Computed properties of BaTiCO (P3m1)

This crystal was built from PbGeCO (P3m1; itself made from GaN by substitution) by replacing Pb by Ba, then replacing Ge by Ti.

We optimised the atoms and lattice with plane-wave PBEsol in GPAW, keeping the symmetry. We then ran the hybrid HSE06 (VASP) and SCAN (VASP) on the result. For comparison we relaxed it with the machine-learned potential SevenNet-0.

Computing times, on virtual CPUs of a shared server
Method | k-points | One run
PBEsol (GPAW) | 12×12×6 | 2.3 min on 2 CPUs
SCAN (VASP) | 12×12×6 | not given
HSE06 (VASP) | 7×7×3 | not given
SevenNet-0 | n/a | under 1 s on 1 CPU
One run is the wall time to compute the 4-atom cell from scratch, at fixed geometry with those k-points, plus any analysis of its bands, orbitals and charges, which differs between methods.

A machine-learned potential finds that this structure, once disturbed, distorts and gains at least 109 meV per atom. The formation energy's elemental references include diamond-cubic C. In SCAN, the valence edge lies off the points of symmetry and was only roughly located, which at times puts the hole mass 10% or more off.

The crystal is trigonal (P3m1). Its primitive cell in extended XYZ format, in Å:
4
Lattice="3.6549 0 0 -1.8274 3.1652 0 0 0 6.325" pbc="T T T"
C 0 0 5.979
O 1.827 1.055 1.926
Ti 1.827 1.055 0.063
Ba 0 0 3.101

Ba has 1 C at 2.88 and 3 O at 2.41 Å; Ti has 3 C at 2.15 and 1 O at 1.86 Å.

At 0 K, PBEsol in the program VASP finds no imaginary vibration at the zone centre.

Band gap (eV): PBEsol gives 1.23, HSE06 gives 1.92, SCAN gives 1.48
Formation energy (eV/atom): PBEsol gives −1.106, SevenNet-0 gives −1.079
Volume per atom (Å³): PBEsol gives 18.29, SevenNet-0 gives 18.54
Bulk modulus (GPa): SevenNet-0 gives 86
Harmonic-mean hole mass (m_e): SCAN gives 2.12
Highest TO phonon at Γ (cm⁻¹): SevenNet-0 gives 619

In PBEsol the gap is direct; the valence edge is mainly C p and Ti d; the conduction edge is mainly Ti d and Ba d.